Crystal record: NiMn2NbO8 (C2/c)

The starting structure is that of LiSbMo2O8 (C2/c), with Li replaced by Ni, Mo replaced by Mn, and Sb replaced by Nb.

Method
VASP relaxed the atoms and the lattice in PBE+U, with PBE PAW potentials (O, Mn_pv, Ni_pv, Nb_pv), a 520 eV cutoff, Gaussian smearing of 0.05 eV, U = 3.9 eV on Mn d, U = 6.2 eV on Ni d and 5×4×5 k-points along the computed cell's own vectors. r2SCAN was run once at that geometry, with no U, from the same starting spins. The spins are collinear and spin–orbit coupling is left out, so no moment has an orbital part. An atom's moment is the part within a sphere round it, so the atoms' moments needn't add up to the cell's. In a test, such moments on V to Ni lay typically 0.2 to 0.4 μB from measured ordered moments. In a test, a search of spin orders like the one below ended with antiparallel spins for three in four known antiferromagnets, and with parallel ones for seven in eight ferromagnets.

Computing times, on virtual CPUs of a shared Intel Xeon server
Method | k-points | Work | Runs | Total CPU time
PBE+U (VASP) | 5×4×5 | 1 cell of 24 atoms, relaxed | 12 | 18 h
r2SCAN (VASP) | 5×4×5 | 1 cell of 24 atoms, fixed geometry | 1 | 1.9 h
A total includes any relaxation, mostly from another method's geometry, and further runs for band edges, spin states, other properties or references, whose cells and meshes can differ.

In a metal, r2SCAN tends to overstate moments. The PBE+U formation energy is against the pure elements, each relaxed by the same method but with no U on Mn or Ni. It includes the fitted corrections of Wang et al. (2021) that the Materials Project uses: −0.687 eV for each O, −1.668 eV for each Mn and −2.541 eV for each Ni. In a test on known compounds, such values lay typically 0.05 eV per atom from measured enthalpies, and over 0.18 in one case of ten. It doesn't show whether the crystal is stable against other compounds.

Results
Property | Method and value
Net spin moment of the 24-atom cell | PBE+U gives 14.00 μB, r2SCAN gives 14.00 μB
Formation energy | PBE+U gives −1.842 eV/atom
Volume | PBE+U gives 10.50 Å³ per atom

In PBE+U the state given has parallel spins, and no gap or one of under 0.1 eV. Its spins started with sizes of 5 μB on Mn, 1 μB on Ni and 0.6 μB on Nb. The crystal was first relaxed from a start with parallel spins, and two other patterns of signs were then tried at that geometry. The first state is the one given. The nearest other had antiparallel spins that cancel, and lay 114 meV per atom of Mn or Ni above it. An order that wasn't tried may lie lower. The relaxation kept the symmetry of the atoms and their starting spins. Any distortions of under 0.02 Å were then averaged out.

Structure
The crystal is monoclinic (C2/c). Its 24-atom cell in fractional coordinates:
a, b, c = 4.604, 5.402, 10.642 Å; α, β, γ = 102.49°, 102.49°, 90°
O 0.3131 0.0241 0.664
O 0.6492 0.4759 0.336
O 0.6869 0.9759 0.336
O 0.3508 0.5241 0.664
O 0.7669 0.2683 0.5885
O 0.1784 0.2317 0.4115
O 0.2331 0.7317 0.4115
O 0.8216 0.7683 0.5885
O 0.0657 0.9012 0.151
O 0.9146 0.5988 0.849
O 0.9343 0.0988 0.849
O 0.0854 0.4012 0.151
O 0.5955 0.1014 0.1039
O 0.4917 0.3986 0.8961
O 0.4045 0.8986 0.8961
O 0.5083 0.6014 0.1039
Mn 0.6179 0.2888 0.7373
Mn 0.8806 0.2112 0.2627
Mn 0.3821 0.7112 0.2627
Mn 0.1194 0.7888 0.7373
Ni 0 0 0.5
Ni 0.5 0.5 0.5
Nb 0.2714 0.25 0
Nb 0.7286 0.75 0

Spin moments in μB, in the same order of atoms:
PBE+U: −0.22 −0.22 −0.22 −0.22 −0.28 −0.28 −0.28 −0.28 −0.08 −0.08 −0.08 −0.08 −0.04 −0.04 −0.04 −0.04 3.34 3.34 3.34 3.34 1.50 1.50 0.07 0.07
r2SCAN: −0.04 −0.04 −0.04 −0.04 −0.04 −0.04 −0.04 −0.04 −0.04 −0.04 −0.04 −0.04 −0.01 −0.01 −0.01 −0.01 3.01 3.01 3.01 3.01 1.02 1.02 0.07 0.07